Relaxed structures: NiCo9Al2

In NiCo9Al2 at 2.5 GPa, every Ni atom was replaced by Ir or Pt. Each began in the structure of NiCo9Al2, and the atoms and the lattice relaxed at 2.5 GPa within its symmetry.

IrCo9Al2 (P-3m1), at 2.5 GPa, spin-polarized, relaxed in PBEsol (VASP):
{"group": "P-3m1", "cell": {"a": 3.958, "c": 9.761}, "sites": [["Al", "2d", "1/3", "2/3", 0.6562], ["Co", "1b", 0, 0, 0.5], ["Co", "2c", 0, 0, 0.2528], ["Co", "2d", "1/3", "2/3", 0.1506], ["Co", "2d", "1/3", "2/3", 0.4124], ["Co", "2d", "1/3", "2/3", 0.8944], ["Ir", "1a", 0, 0, 0]]}

PtCo9Al2 (P-3m1), at 2.5 GPa, spin-polarized, relaxed in PBEsol (VASP):
{"group": "P-3m1", "cell": {"a": 3.964, "c": 9.802}, "sites": [["Al", "2d", "1/3", "2/3", 0.655], ["Co", "1b", 0, 0, 0.5], ["Co", "2c", 0, 0, 0.2545], ["Co", "2d", "1/3", "2/3", 0.1531], ["Co", "2d", "1/3", "2/3", 0.4125], ["Co", "2d", "1/3", "2/3", 0.8921], ["Pt", "1a", 0, 0, 0]]}
